Relaxed structures: Zn3S2Te

Biaxial strain was applied to Zn3S2Te in the (0001) plane. Positive strain is tensile. Indices refer to the conventional cell of the ordered crystal (P3m1). On the cubic axes of the simpler crystal in which S and Te aren't told apart, (0001) is of the type {111}. The atoms and the rest of the lattice relaxed, so that the only stress is the imposed one.

Zn3S2Te (P3m1), relaxed in PBEsol (Quantum ESPRESSO):
{"group": "P3m1", "cell": {"a": 3.955, "c": 9.713}, "sites": [["S", "1b", "1/3", "2/3", 0.9058], ["S", "1c", "2/3", "1/3", 0.5964], ["Te", "1a", 0, 0, 0.2457], ["Zn", "1a", 0, 0, 0.976], ["Zn", "1b", "1/3", "2/3", 0.6662], ["Zn", "1c", "2/3", "1/3", 0.36]]}

Zn3S2Te (P3m1), -0.5% biaxial strain in the (0001) plane, relaxed in r2SCAN (VASP):
{"group": "P3m1", "cell": {"a": 3.965, "c": 9.8}, "sites": [["S", "1b", "1/3", "2/3", 0.9052], ["S", "1c", "2/3", "1/3", 0.5955], ["Te", "1a", 0, 0, 0.246], ["Zn", "1a", 0, 0, 0.9772], ["Zn", "1b", "1/3", "2/3", 0.6665], ["Zn", "1c", "2/3", "1/3", 0.3596]]}

Zn3S2Te (P3m1), -0.5% biaxial strain in the (0001) plane, relaxed in PBEsol (Quantum ESPRESSO):
{"group": "P3m1", "cell": {"a": 3.936, "c": 9.744}, "sites": [["S", "1b", "1/3", "2/3", 0.9054], ["S", "1c", "2/3", "1/3", 0.596], ["Te", "1a", 0, 0, 0.2451], ["Zn", "1a", 0, 0, 0.9764], ["Zn", "1b", "1/3", "2/3", 0.6666], ["Zn", "1c", "2/3", "1/3", 0.3605]]}

Zn3S2Te (P3m1), -1% biaxial strain in the (0001) plane, relaxed in r2SCAN (VASP):
{"group": "P3m1", "cell": {"a": 3.945, "c": 9.829}, "sites": [["S", "1b", "1/3", "2/3", 0.9049], ["S", "1c", "2/3", "1/3", 0.5951], ["Te", "1a", 0, 0, 0.2454], ["Zn", "1a", 0, 0, 0.9778], ["Zn", "1b", "1/3", "2/3", 0.6668], ["Zn", "1c", "2/3", "1/3", 0.36]]}

Zn3S2Te (P3m1), -1% biaxial strain in the (0001) plane, relaxed in PBEsol (Quantum ESPRESSO):
{"group": "P3m1", "cell": {"a": 3.916, "c": 9.775}, "sites": [["S", "1b", "1/3", "2/3", 0.905], ["S", "1c", "2/3", "1/3", 0.5957], ["Te", "1a", 0, 0, 0.2445], ["Zn", "1a", 0, 0, 0.9768], ["Zn", "1b", "1/3", "2/3", 0.667], ["Zn", "1c", "2/3", "1/3", 0.3611]]}

Zn3S2Te (P3m1), -1.5% biaxial strain in the (0001) plane, relaxed in r2SCAN (VASP):
{"group": "P3m1", "cell": {"a": 3.925, "c": 9.857}, "sites": [["S", "1b", "1/3", "2/3", 0.9045], ["S", "1c", "2/3", "1/3", 0.5947], ["Te", "1a", 0, 0, 0.2449], ["Zn", "1a", 0, 0, 0.9782], ["Zn", "1b", "1/3", "2/3", 0.6672], ["Zn", "1c", "2/3", "1/3", 0.3605]]}

Zn3S2Te (P3m1), -1.5% biaxial strain in the (0001) plane, relaxed in PBEsol (Quantum ESPRESSO):
{"group": "P3m1", "cell": {"a": 3.896, "c": 9.806}, "sites": [["S", "1b", "1/3", "2/3", 0.9045], ["S", "1c", "2/3", "1/3", 0.5952], ["Te", "1a", 0, 0, 0.244], ["Zn", "1a", 0, 0, 0.9772], ["Zn", "1b", "1/3", "2/3", 0.6674], ["Zn", "1c", "2/3", "1/3", 0.3617]]}

Zn3S2Te (P3m1), -1.5% biaxial strain in the (0001) plane, other dimensions held, relaxed in r2SCAN (VASP):
{"group": "P3m1", "cell": {"a": 3.925, "c": 9.772}, "sites": [["S", "1b", "1/3", "2/3", 0.905], ["S", "1c", "2/3", "1/3", 0.5954], ["Te", "1a", 0, 0, 0.2452], ["Zn", "1a", 0, 0, 0.9775], ["Zn", "1b", "1/3", "2/3", 0.6667], ["Zn", "1c", "2/3", "1/3", 0.3603]]}

Zn3S2Te (P3m1), -1.5% biaxial strain in the (0001) plane, other dimensions held, relaxed in PBEsol (Quantum ESPRESSO):
{"group": "P3m1", "cell": {"a": 3.896, "c": 9.713}, "sites": [["S", "1b", "1/3", "2/3", 0.9051], ["S", "1c", "2/3", "1/3", 0.5961], ["Te", "1a", 0, 0, 0.2442], ["Zn", "1a", 0, 0, 0.9764], ["Zn", "1b", "1/3", "2/3", 0.6668], ["Zn", "1c", "2/3", "1/3", 0.3614]]}
